Relaxed structures from a DFT study of Ga on C's site in C (Fd-3m)

They can include metastable forms and reference structures, such as a clean host or a free molecule. Learned potentials proposed many of the starting structures, and made any amorphous part.

A periodic cell (C279Ga, charge -1), relaxed in r2SCAN:
280
Lattice="0 -7.1195 10.6792 -7.1195 -10.6792 0 10.6792 0 -7.1195" pbc="T T T"
Ga 4.005 -10.235 -6.674
C 9.308 -1.373 -6.7
C 4.892 -7.558 -5.787
C 6.675 -5.781 -5.784
C 8.452 -4.007 -5.784
C 8.449 -0.444 -5.787
C 2.976 -9.207 -5.647
C 2.188 -10.21 -4.858
C 3.979 -8.417 -4.859
C 5.782 -6.672 -4.896
C 7.564 -4.894 -4.894
C 5.783 -3.115 -4.894
C 9.346 -3.116 -4.895
C 7.563 -1.334 -4.897
C 3.116 -11.122 -3.999
C 1.304 -9.346 -3.974
C 4.891 -9.344 -4.001
C 6.671 -7.565 -4.007
C 3.115 -7.533 -3.975
C 4.893 -5.779 -4.002
C 6.675 -4.003 -4.004
C 4.894 -2.225 -4.003
C 8.456 -2.223 -4.007
C 6.672 -0.446 -4.003
C 2.226 -12.012 -3.114
C 0.428 -10.231 -3.097
C 4.003 -10.232 -3.113
C 5.78 -8.455 -3.115
C 2.217 -8.447 -3.102
C 0.444 -6.672 -3.113
C 3.999 -6.656 -3.099
C 7.562 -6.676 -3.117
C 2.224 -4.891 -3.111
C 5.784 -4.892 -3.115
C 4.003 -3.112 -3.112
C 7.566 -3.113 -3.116
C 5.785 -1.335 -3.114
C 3.114 -12.906 -2.223
C -2.222 -11.124 -2.226
C 1.332 -11.124 -2.221
C 4.895 -11.122 -2.225
C -0.454 -9.343 -2.214
C 3.111 -9.341 -2.221
C 1.331 -7.56 -2.217
C 4.89 -7.56 -2.224
C -0.443 -5.783 -2.224
C 3.115 -5.774 -2.214
C 6.673 -5.784 -2.227
C 1.336 -4.005 -2.225
C 4.895 -4.002 -2.223
C 8.454 -4.004 -2.227
C 3.114 -2.222 -2.221
C 6.676 -2.225 -2.225
C 2.224 -13.795 -1.335
C 0.445 -12.015 -1.333
C 4.005 -12.009 -1.339
C -1.338 -10.233 -1.329
C 2.222 -10.232 -1.333
C 5.783 -10.233 -1.335
C 0.442 -8.451 -1.329
C 4.001 -8.453 -1.334
C 7.561 -8.455 -1.339
C -3.103 -8.447 -1.339
C -1.331 -6.67 -1.334
C 2.223 -6.67 -1.33
C 5.779 -6.675 -1.34
C 0.447 -4.894 -1.333
C 4.005 -4.89 -1.329
C 7.565 -4.895 -1.338
C 2.225 -3.114 -1.331
C 5.788 -3.114 -1.334
C 4.007 -1.333 -1.332
C 4.894 -12.895 -0.455
C 6.664 -7.564 -0.456
C 8.452 -5.786 -0.451
C 3.115 -14.683 -0.448
C 1.334 -12.905 -0.444
C -3.998 -11.122 -0.442
C -0.444 -11.124 -0.443
C 3.112 -11.123 -0.446
C -2.223 -9.342 -0.442
C 1.333 -9.342 -0.443
C 4.891 -9.343 -0.446
C -0.445 -7.562 -0.441
C 3.113 -7.563 -0.443
C -3.975 -7.533 -0.442
C -2.216 -5.774 -0.444
C 1.336 -5.783 -0.441
C 4.894 -5.785 -0.445
C -0.443 -4.005 -0.445
C 3.119 -4.005 -0.44
C 6.677 -4.006 -0.446
C 1.335 -2.229 -0.441
C 4.9 -2.227 -0.443
C 0.447 -13.797 0.446
C 4.007 -13.777 0.427
C -1.332 -12.015 0.447
C 2.223 -12.013 0.445
C 5.784 -12.01 0.441
C -3.112 -10.233 0.448
C 0.444 -10.232 0.447
C 4.002 -10.234 0.443
C -1.334 -8.452 0.447
C 2.224 -8.454 0.446
C 5.779 -8.456 0.441
C -4.859 -8.417 0.42
C -3.098 -6.657 0.442
C 0.445 -6.672 0.448
C 4.004 -6.675 0.446
C 7.549 -6.68 0.426
C -1.33 -4.891 0.445
C 2.227 -4.896 0.449
C 5.79 -4.901 0.445
C 9.346 -4.898 0.443
C 0.448 -3.117 0.447
C 4.023 -3.131 0.451
C 2.263 -1.37 0.472
C 1.337 -14.687 1.336
C -3.973 -12.934 1.334
C -0.443 -12.906 1.335
C 3.113 -12.901 1.331
C -2.22 -11.125 1.338
C 1.334 -11.122 1.334
C 4.891 -11.124 1.332
C -4 -9.345 1.334
C -0.444 -9.342 1.337
C 3.114 -9.344 1.334
C 6.667 -9.348 1.331
C -2.222 -7.56 1.336
C 1.335 -7.564 1.336
C 4.893 -7.566 1.334
C 8.424 -7.564 1.303
C -0.444 -5.784 1.338
C 3.116 -5.786 1.337
C 6.674 -5.789 1.331
C 10.236 -5.787 1.328
C 1.338 -4.008 1.339
C 4.905 -4.015 1.335
C -0.443 -2.23 1.334
C -5.647 -11.262 1.474
C 4.029 -15.538 2.188
C -1.331 -13.798 2.226
C 2.226 -13.793 2.225
C -3.102 -12.02 2.232
C 0.445 -12.013 2.224
C 4.002 -12.013 2.222
C -1.332 -10.233 2.226
C 2.224 -10.233 2.224
C 5.779 -10.238 2.222
C -3.114 -8.454 2.224
C 0.446 -8.453 2.226
C 4.003 -8.455 2.224
C 7.552 -8.463 2.217
C -1.333 -6.674 2.227
C 2.226 -6.676 2.226
C 5.784 -6.678 2.223
C 9.309 -6.701 2.187
C 0.447 -4.897 2.227
C 4.009 -4.9 2.226
C 7.565 -4.899 2.225
C 2.233 -3.127 2.233
C -6.649 -12.051 2.262
C -4.859 -10.258 2.261
C 1.331 -16.467 3.115
C -0.446 -14.684 3.114
C 3.115 -14.679 3.115
C -5.786 -12.935 3.146
C -2.218 -12.906 3.117
C 1.332 -12.9 3.113
C 4.892 -12.903 3.112
C -3.974 -11.121 3.145
C -0.444 -11.123 3.115
C 3.113 -11.123 3.113
C 6.664 -11.133 3.114
C 8.423 -9.376 3.117
C -2.221 -9.343 3.118
C 1.335 -9.344 3.115
C 4.892 -9.346 3.113
C -0.443 -7.563 3.116
C 3.115 -7.565 3.115
C 6.671 -7.568 3.112
C -2.226 -5.785 3.115
C 1.337 -5.787 3.117
C 4.896 -5.788 3.114
C -0.444 -4.009 3.118
C 3.119 -4.012 3.118
C -1.334 -15.576 4.003
C 2.188 -15.538 4.028
C -3.112 -13.796 4.006
C 0.429 -13.779 4.006
C 4.002 -13.791 4.004
C -4.888 -12.02 4.016
C -1.335 -12.011 4.007
C 2.224 -12.012 4.003
C 5.779 -12.017 4.004
C 7.547 -10.252 4.001
C -3.1 -10.235 4.021
C 0.446 -10.234 4.004
C 4.003 -10.235 4.003
C -1.333 -8.454 4.004
C 2.226 -8.456 4.004
C 5.782 -8.457 4.003
C 0.447 -6.676 4.006
C 4.007 -6.677 4.004
C 7.562 -6.676 4.002
C -1.335 -4.897 4.004
C 2.228 -4.9 4.008
C 0.448 -3.133 4.022
C -0.445 -16.464 4.893
C -2.223 -14.685 4.893
C 1.305 -14.654 4.891
C -4.001 -12.906 4.899
C -0.452 -12.897 4.892
C 3.112 -12.899 4.896
C -2.218 -11.122 4.902
C 1.335 -11.123 4.893
C 4.893 -11.123 4.895
C -4.005 -9.343 4.895
C -0.443 -9.344 4.894
C 3.116 -9.345 4.893
C 6.67 -9.348 4.894
C -2.227 -7.565 4.892
C 1.337 -7.566 4.894
C 4.896 -7.567 4.894
C -0.445 -5.786 4.894
C 3.118 -5.788 4.894
C 1.336 -4.015 4.904
C -3.11 -15.575 5.781
C 0.434 -15.568 5.79
C -4.891 -13.795 5.784
C -1.338 -13.792 5.785
C 2.218 -13.781 5.79
C -3.112 -12.014 5.788
C 0.442 -12.015 5.781
C 4.003 -12.011 5.785
C -1.331 -10.237 5.785
C 2.226 -10.234 5.783
C 0.446 -8.456 5.782
C 4.005 -8.456 5.783
C -1.335 -6.676 5.781
C 2.227 -6.677 5.784
C 5.789 -6.675 5.779
C 0.446 -4.901 5.788
C -2.215 -16.465 6.665
C -4.001 -14.683 6.669
C -0.449 -14.68 6.676
C -2.225 -12.905 6.675
C 1.333 -12.898 6.677
C -4.006 -11.122 6.673
C -0.442 -11.131 6.668
C 3.114 -11.122 6.676
C -2.227 -9.346 6.668
C 1.336 -9.347 6.671
C -0.446 -7.567 6.67
C 3.119 -7.566 6.671
C 1.337 -5.787 6.673
C -3.097 -17.351 7.548
C 0.444 -10.25 7.549
C -4.887 -15.57 7.553
C -1.334 -15.571 7.565
C -3.114 -13.793 7.564
C -1.335 -12.017 7.562
C -3.116 -10.235 7.561
C -1.34 -8.461 7.552
C 2.225 -8.454 7.564
C 0.446 -6.677 7.561
C -3.973 -16.466 8.425
C -5.787 -14.654 8.423
C -0.442 -9.375 8.424
C 1.334 -7.564 8.45
C -2.22 -14.68 8.454
C -4.004 -12.899 8.451
C -2.227 -11.128 8.451
C -4.857 -17.329 9.309
C -4.89 -13.782 9.337
C -3.115 -12.014 9.341
C -1.34 -10.246 9.338
C 0.421 -8.491 9.308
C -5.647 -16.326 10.097
C -0.583 -7.703 10.097

A periodic cell (C279Ga, charge +1), relaxed in r2SCAN:
280
Lattice="0 -7.1195 10.6792 -7.1195 -10.6792 0 10.6792 0 -7.1195" pbc="T T T"
Ga 3.973 -10.234 -6.676
C 9.298 -1.364 -6.695
C 4.886 -7.563 -5.783
C 6.672 -5.783 -5.785
C 8.449 -4.004 -5.787
C 8.44 -0.44 -5.785
C 2.975 -9.216 -5.626
C 5.78 -6.676 -4.894
C 7.56 -4.894 -4.895
C 5.778 -3.117 -4.896
C 9.339 -3.112 -4.897
C 7.555 -1.334 -4.895
C 2.168 -10.207 -4.846
C 3.976 -8.418 -4.848
C 3.108 -11.115 -3.992
C 1.294 -9.342 -3.964
C 4.891 -9.343 -3.987
C 6.671 -7.564 -4.004
C 3.108 -7.533 -3.967
C 4.89 -5.782 -4.002
C 6.671 -4.003 -4.006
C 4.892 -2.226 -4.006
C 8.451 -2.222 -4.007
C 6.668 -0.445 -4.002
C 2.217 -12.012 -3.111
C 0.42 -10.231 -3.094
C 3.997 -10.231 -3.105
C 5.78 -8.453 -3.109
C 2.211 -8.446 -3.095
C 0.439 -6.671 -3.111
C 3.995 -6.657 -3.096
C 7.56 -6.674 -3.116
C 2.22 -4.891 -3.111
C 5.781 -4.893 -3.116
C 4.002 -3.115 -3.116
C 7.561 -3.115 -3.117
C 5.781 -1.338 -3.116
C 3.112 -12.905 -2.222
C -2.221 -11.126 -2.228
C 1.327 -11.124 -2.217
C 4.893 -11.124 -2.218
C -0.456 -9.343 -2.212
C 3.107 -9.342 -2.214
C 1.327 -7.558 -2.213
C 4.886 -7.559 -2.221
C -0.446 -5.781 -2.223
C 3.111 -5.773 -2.214
C 6.669 -5.784 -2.227
C 1.333 -4.003 -2.226
C 4.893 -4.004 -2.224
C 8.451 -4.004 -2.227
C 3.113 -2.225 -2.226
C 6.674 -2.226 -2.226
C 2.219 -13.795 -1.335
C 0.44 -12.016 -1.332
C 3.998 -12.014 -1.333
C -1.341 -10.234 -1.33
C 2.217 -10.234 -1.33
C 5.78 -10.234 -1.333
C -3.103 -8.45 -1.339
C 0.437 -8.451 -1.327
C 3.998 -8.452 -1.331
C 7.556 -8.454 -1.339
C -1.335 -6.67 -1.333
C 2.219 -6.668 -1.328
C 5.773 -6.674 -1.338
C 0.443 -4.892 -1.334
C 3.999 -4.889 -1.33
C 7.559 -4.895 -1.339
C 2.222 -3.112 -1.334
C 5.784 -3.116 -1.337
C 4.008 -1.337 -1.338
C 6.659 -7.564 -0.457
C 8.447 -5.787 -0.453
C 3.113 -14.685 -0.448
C 1.332 -12.907 -0.444
C 4.894 -12.902 -0.447
C -3.985 -11.124 -0.446
C -0.445 -11.125 -0.442
C 3.109 -11.126 -0.442
C -2.219 -9.343 -0.441
C 1.33 -9.343 -0.44
C 4.888 -9.345 -0.444
C -0.446 -7.56 -0.44
C 3.109 -7.562 -0.442
C -3.972 -7.538 -0.45
C -2.22 -5.776 -0.446
C 1.332 -5.78 -0.441
C 4.89 -5.782 -0.445
C -0.448 -4.003 -0.447
C 3.116 -4.002 -0.442
C 6.673 -4.007 -0.445
C 1.328 -2.226 -0.446
C 4.9 -2.228 -0.444
C 0.442 -13.797 0.445
C 3.998 -13.79 0.438
C -1.334 -12.016 0.446
C 2.219 -12.016 0.446
C 5.779 -12.014 0.445
C -3.11 -10.234 0.448
C 0.442 -10.235 0.448
C 3.997 -10.236 0.445
C -1.335 -8.452 0.449
C 2.22 -8.453 0.447
C 5.774 -8.456 0.441
C -4.866 -8.433 0.435
C -3.104 -6.663 0.446
C 0.443 -6.672 0.448
C 3.999 -6.674 0.445
C 7.539 -6.679 0.423
C -1.335 -4.891 0.445
C 2.223 -4.892 0.447
C 5.781 -4.897 0.444
C 9.337 -4.898 0.44
C 0.442 -3.113 0.443
C 4.015 -3.123 0.446
C 2.252 -1.354 0.455
C 1.333 -14.689 1.336
C -3.971 -12.928 1.342
C -0.443 -12.908 1.337
C 3.111 -12.907 1.336
C -2.215 -11.126 1.339
C 1.332 -11.126 1.337
C 4.887 -11.126 1.334
C -3.987 -9.345 1.339
C -0.444 -9.344 1.338
C 3.11 -9.345 1.336
C 6.662 -9.348 1.33
C -2.22 -7.56 1.337
C 1.333 -7.562 1.338
C 4.888 -7.565 1.333
C 8.414 -7.567 1.294
C -0.446 -5.781 1.336
C 3.113 -5.784 1.336
C 6.668 -5.788 1.329
C 10.229 -5.794 1.321
C 1.334 -4.004 1.336
C 4.901 -4.011 1.337
C -0.449 -2.223 1.326
C -5.612 -11.247 1.484
C 4.005 -15.567 2.207
C -1.335 -13.798 2.225
C 2.22 -13.799 2.227
C -6.676 -12.022 2.243
C -3.103 -12.018 2.232
C 0.442 -12.016 2.226
C 3.998 -12.017 2.225
C -1.334 -10.234 2.228
C 2.221 -10.236 2.225
C 5.774 -10.239 2.223
C -3.112 -8.453 2.229
C 0.443 -8.453 2.226
C 3.999 -8.456 2.223
C 7.542 -8.461 2.215
C -1.335 -6.672 2.227
C 2.223 -6.673 2.225
C 5.777 -6.676 2.221
C 9.289 -6.703 2.175
C 0.443 -4.893 2.226
C 4.003 -4.896 2.224
C 7.556 -4.899 2.222
C 2.226 -3.119 2.226
C -4.858 -10.248 2.269
C 1.322 -16.471 3.113
C -0.448 -14.686 3.115
C 3.111 -14.688 3.124
C -5.776 -12.92 3.136
C -2.216 -12.908 3.119
C 1.33 -12.906 3.117
C 4.889 -12.905 3.115
C -0.444 -11.125 3.117
C 3.111 -11.126 3.114
C 6.663 -11.13 3.114
C 8.422 -9.368 3.11
C -2.219 -9.344 3.12
C 1.334 -9.344 3.114
C 4.888 -9.347 3.113
C -0.444 -7.562 3.115
C 3.112 -7.565 3.114
C 6.664 -7.567 3.111
C -2.228 -5.783 3.113
C 1.334 -5.784 3.115
C 4.892 -5.786 3.114
C -0.448 -4.003 3.114
C 3.118 -4.008 3.117
C -3.964 -11.127 3.154
C -1.341 -15.574 4.003
C 2.181 -15.548 4.024
C -3.117 -13.794 4.004
C 0.426 -13.785 4.006
C 3.998 -13.796 4.007
C -4.893 -12.014 4.016
C -1.337 -12.014 4.007
C 2.22 -12.015 4.004
C 5.777 -12.019 4.004
C -3.101 -10.234 4.023
C 0.444 -10.235 4.004
C 3.999 -10.237 4.003
C 7.544 -10.247 4.002
C -1.335 -8.453 4.005
C 2.223 -8.456 4.003
C 5.776 -8.457 4.002
C 0.443 -6.674 4.004
C 4.002 -6.676 4.002
C 7.552 -6.675 4.002
C -1.339 -4.894 4.003
C 2.223 -4.896 4.004
C 0.439 -3.12 4.011
C -0.45 -16.463 4.893
C -2.225 -14.684 4.894
C 1.306 -14.662 4.898
C -4.001 -12.907 4.901
C -0.45 -12.901 4.894
C 3.109 -12.902 4.897
C -2.215 -11.126 4.903
C 1.332 -11.126 4.893
C 4.889 -11.126 4.894
C -4.005 -9.344 4.897
C -0.445 -9.345 4.893
C 3.113 -9.346 4.892
C 6.666 -9.347 4.893
C -2.229 -7.564 4.891
C 1.335 -7.565 4.891
C 4.893 -7.565 4.893
C -0.448 -5.784 4.891
C 3.116 -5.786 4.892
C 1.336 -4.008 4.896
C -3.116 -15.574 5.78
C 0.425 -15.567 5.791
C -4.899 -13.794 5.784
C -1.343 -13.791 5.785
C 2.214 -13.783 5.792
C -3.117 -12.014 5.787
C 0.439 -12.016 5.782
C 4 -12.014 5.786
C -1.335 -10.238 5.784
C 2.222 -10.236 5.781
C 0.443 -8.456 5.779
C 4.002 -8.457 5.78
C -1.341 -6.675 5.779
C 2.224 -6.676 5.78
C 5.783 -6.674 5.78
C 0.441 -4.896 5.782
C -2.215 -16.462 6.664
C -4.001 -14.682 6.669
C -0.452 -14.679 6.678
C -2.226 -12.904 6.676
C 1.33 -12.899 6.679
C -4.008 -11.124 6.674
C -0.446 -11.132 6.667
C 3.111 -11.123 6.675
C -2.232 -9.347 6.665
C 1.333 -9.348 6.667
C -0.45 -7.567 6.664
C 3.118 -7.566 6.667
C 1.336 -5.786 6.666
C -3.099 -17.354 7.545
C 0.44 -10.25 7.547
C -1.348 -8.462 7.545
C -4.892 -15.575 7.552
C -1.339 -15.57 7.566
C -3.118 -13.794 7.565
C -1.34 -12.016 7.563
C -3.122 -10.236 7.562
C 2.224 -8.456 7.557
C 0.441 -6.678 7.554
C -3.963 -16.461 8.416
C -5.776 -14.669 8.433
C -0.449 -9.374 8.416
C 1.334 -7.566 8.437
C -2.219 -14.678 8.453
C -4.005 -12.902 8.451
C -2.231 -11.127 8.45
C -4.855 -17.34 9.301
C -4.895 -13.79 9.344
C -3.12 -12.016 9.344
C -1.344 -10.244 9.337
C 0.417 -8.491 9.298
C -5.612 -16.342 10.088
C -0.585 -7.693 10.078

A periodic cell (C279Ga, atomic moments summing to 0.8 μB), relaxed in r2SCAN:
280
Lattice="0 -7.1195 10.6792 -7.1195 -10.6792 0 10.6792 0 -7.1195" pbc="T T T"
Ga 3.981 -10.232 -6.678
C 9.301 -1.371 -6.699
C 4.889 -7.558 -5.783
C 6.675 -5.782 -5.784
C 8.45 -4.006 -5.786
C 8.442 -0.443 -5.787
C 2.978 -9.211 -5.637
C 2.178 -10.209 -4.852
C 3.977 -8.416 -4.852
C 5.782 -6.673 -4.894
C 7.563 -4.894 -4.893
C 5.78 -3.116 -4.894
C 9.342 -3.115 -4.895
C 7.559 -1.335 -4.895
C 3.111 -11.117 -3.995
C 1.298 -9.345 -3.969
C 4.89 -9.342 -3.993
C 6.672 -7.564 -4.005
C 3.113 -7.531 -3.97
C 4.892 -5.78 -4.001
C 6.673 -4.003 -4.004
C 4.892 -2.226 -4.004
C 8.453 -2.222 -4.007
C 6.669 -0.445 -4.002
C 2.222 -12.013 -3.112
C 0.425 -10.231 -3.096
C 4.002 -10.231 -3.108
C 5.782 -8.453 -3.112
C 2.215 -8.447 -3.099
C 0.442 -6.672 -3.113
C 3.999 -6.657 -3.096
C 7.562 -6.675 -3.116
C 2.223 -4.891 -3.112
C 5.783 -4.892 -3.114
C 4.003 -3.113 -3.114
C 7.564 -3.113 -3.116
C 5.784 -1.337 -3.115
C 3.113 -12.905 -2.222
C -2.22 -11.124 -2.227
C 1.329 -11.123 -2.219
C 4.893 -11.123 -2.221
C -0.455 -9.343 -2.214
C 3.109 -9.341 -2.219
C 1.33 -7.56 -2.216
C 4.889 -7.56 -2.222
C -0.444 -5.783 -2.225
C 3.113 -5.774 -2.215
C 6.671 -5.784 -2.227
C 1.334 -4.005 -2.227
C 4.894 -4.002 -2.224
C 8.452 -4.004 -2.227
C 3.114 -2.223 -2.224
C 6.676 -2.225 -2.225
C 2.222 -13.795 -1.335
C 0.444 -12.015 -1.332
C 4.003 -12.012 -1.336
C -1.338 -10.233 -1.33
C 2.221 -10.233 -1.332
C 5.782 -10.233 -1.334
C 0.441 -8.452 -1.329
C 4 -8.452 -1.333
C 7.56 -8.454 -1.338
C -3.101 -8.449 -1.34
C -1.332 -6.67 -1.334
C 2.222 -6.67 -1.329
C 5.778 -6.674 -1.338
C 0.445 -4.893 -1.335
C 4.003 -4.89 -1.33
C 7.562 -4.895 -1.338
C 2.224 -3.114 -1.334
C 5.787 -3.115 -1.336
C 4.01 -1.335 -1.336
C 6.662 -7.564 -0.455
C 8.449 -5.786 -0.451
C 3.114 -14.684 -0.448
C 1.333 -12.906 -0.444
C 4.894 -12.899 -0.45
C -3.988 -11.123 -0.445
C -0.445 -11.124 -0.442
C 3.112 -11.124 -0.444
C -2.22 -9.342 -0.443
C 1.333 -9.343 -0.442
C 4.89 -9.344 -0.446
C -0.445 -7.561 -0.442
C 3.112 -7.562 -0.442
C -3.972 -7.534 -0.446
C -2.218 -5.776 -0.445
C 1.334 -5.781 -0.442
C 4.892 -5.784 -0.444
C -0.446 -4.005 -0.447
C 3.118 -4.004 -0.442
C 6.675 -4.006 -0.445
C 1.331 -2.229 -0.446
C 4.9 -2.228 -0.444
C 0.445 -13.796 0.446
C 4.003 -13.785 0.434
C -1.332 -12.016 0.446
C 2.222 -12.014 0.445
C 5.782 -12.013 0.443
C -3.107 -10.233 0.447
C 0.444 -10.234 0.447
C 4.001 -10.235 0.444
C -1.333 -8.452 0.448
C 2.222 -8.453 0.447
C 5.777 -8.456 0.441
C -4.858 -8.424 0.43
C -3.1 -6.66 0.444
C 0.445 -6.672 0.447
C 4.002 -6.674 0.446
C 7.544 -6.679 0.426
C -1.333 -4.891 0.445
C 2.225 -4.893 0.448
C 5.785 -4.898 0.444
C 9.342 -4.897 0.442
C 0.444 -3.115 0.444
C 4.019 -3.127 0.447
C 2.26 -1.362 0.459
C 1.334 -14.688 1.336
C -3.971 -12.931 1.339
C -0.443 -12.906 1.336
C 3.113 -12.904 1.333
C -2.217 -11.125 1.338
C 1.334 -11.124 1.335
C 4.89 -11.126 1.334
C -3.989 -9.343 1.336
C -0.444 -9.343 1.337
C 3.112 -9.345 1.335
C 6.664 -9.348 1.331
C -2.22 -7.559 1.337
C 1.334 -7.563 1.337
C 4.89 -7.565 1.334
C 8.418 -7.565 1.299
C -0.444 -5.782 1.336
C 3.114 -5.785 1.336
C 6.67 -5.788 1.33
C 10.232 -5.793 1.326
C 1.335 -4.005 1.336
C 4.902 -4.012 1.335
C -0.448 -2.228 1.328
C -5.62 -11.254 1.477
C 4.014 -15.556 2.202
C -1.333 -13.797 2.225
C 2.223 -13.795 2.225
C -6.667 -12.032 2.247
C -3.101 -12.018 2.231
C 0.445 -12.014 2.225
C 4.001 -12.016 2.224
C -1.332 -10.233 2.227
C 2.224 -10.235 2.225
C 5.777 -10.238 2.223
C -3.11 -8.452 2.228
C 0.445 -8.454 2.226
C 4.002 -8.456 2.224
C 7.548 -8.462 2.216
C -1.333 -6.672 2.227
C 2.224 -6.674 2.226
C 5.781 -6.677 2.222
C 9.298 -6.702 2.182
C 0.445 -4.894 2.226
C 4.006 -4.898 2.225
C 7.56 -4.898 2.224
C 2.23 -3.123 2.228
C -4.857 -10.247 2.262
C 1.324 -16.469 3.115
C -0.447 -14.683 3.114
C 3.112 -14.682 3.121
C -5.779 -12.925 3.139
C -2.217 -12.907 3.119
C 1.331 -12.903 3.116
C 4.891 -12.905 3.115
C -3.969 -11.125 3.149
C -0.444 -11.123 3.116
C 3.112 -11.125 3.114
C 6.663 -11.133 3.114
C 8.419 -9.374 3.114
C -2.219 -9.343 3.119
C 1.335 -9.344 3.114
C 4.891 -9.346 3.114
C -0.444 -7.563 3.116
C 3.114 -7.565 3.114
C 6.668 -7.567 3.112
C -2.227 -5.784 3.115
C 1.335 -5.784 3.116
C 4.894 -5.787 3.114
C -0.446 -4.006 3.117
C 3.118 -4.01 3.118
C -1.337 -15.575 4.003
C 2.183 -15.541 4.027
C -3.114 -13.795 4.005
C 0.427 -13.781 4.007
C 4.001 -13.793 4.006
C -4.89 -12.016 4.016
C -1.336 -12.011 4.007
C 2.223 -12.014 4.004
C 5.778 -12.019 4.004
C 7.544 -10.251 4.001
C -3.1 -10.234 4.021
C 0.445 -10.234 4.004
C 4.002 -10.236 4.004
C -1.333 -8.453 4.005
C 2.224 -8.455 4.004
C 5.781 -8.457 4.003
C 0.445 -6.674 4.005
C 4.004 -6.676 4.003
C 7.557 -6.676 4.003
C -1.337 -4.895 4.005
C 2.225 -4.897 4.006
C 0.444 -3.124 4.015
C -0.449 -16.463 4.893
C -2.224 -14.684 4.893
C 1.303 -14.656 4.895
C -4.001 -12.906 4.899
C -0.452 -12.898 4.894
C 3.111 -12.901 4.897
C -2.218 -11.124 4.902
C 1.334 -11.124 4.893
C 4.891 -11.126 4.895
C -4.005 -9.343 4.897
C -0.444 -9.345 4.894
C 3.114 -9.346 4.893
C 6.667 -9.348 4.894
C -2.227 -7.564 4.892
C 1.335 -7.565 4.893
C 4.894 -7.566 4.892
C -0.446 -5.785 4.894
C 3.116 -5.786 4.893
C 1.335 -4.01 4.899
C -3.113 -15.574 5.78
C 0.43 -15.569 5.79
C -4.895 -13.794 5.784
C -1.339 -13.792 5.784
C 2.217 -13.783 5.791
C -3.115 -12.014 5.788
C 0.441 -12.015 5.781
C 4.002 -12.013 5.786
C -1.333 -10.237 5.784
C 2.224 -10.235 5.782
C 0.444 -8.456 5.782
C 4.005 -8.456 5.782
C -1.337 -6.676 5.782
C 2.226 -6.676 5.782
C 5.786 -6.674 5.78
C 0.444 -4.897 5.785
C -2.216 -16.464 6.665
C -4.001 -14.682 6.669
C -0.451 -14.68 6.677
C -2.226 -12.904 6.674
C 1.331 -12.899 6.677
C -4.007 -11.123 6.674
C -0.445 -11.132 6.666
C 3.113 -11.122 6.676
C -2.229 -9.347 6.667
C 1.334 -9.348 6.669
C -0.448 -7.567 6.668
C 3.118 -7.565 6.669
C 1.336 -5.786 6.67
C -3.098 -17.353 7.547
C 0.441 -10.251 7.547
C -1.343 -8.461 7.549
C -4.889 -15.572 7.552
C -1.336 -15.572 7.564
C -3.115 -13.793 7.563
C -1.337 -12.017 7.562
C -3.119 -10.236 7.562
C 2.225 -8.455 7.56
C 0.444 -6.677 7.558
C -3.968 -16.463 8.42
C -5.78 -14.663 8.43
C -0.445 -9.376 8.419
C 1.332 -7.565 8.443
C -2.219 -14.679 8.452
C -4.004 -12.901 8.451
C -2.229 -11.128 8.45
C -4.854 -17.338 9.306
C -4.891 -13.786 9.341
C -3.117 -12.015 9.343
C -1.342 -10.245 9.337
C 0.419 -8.493 9.302
C -5.62 -16.336 10.097
C -0.582 -7.7 10.089
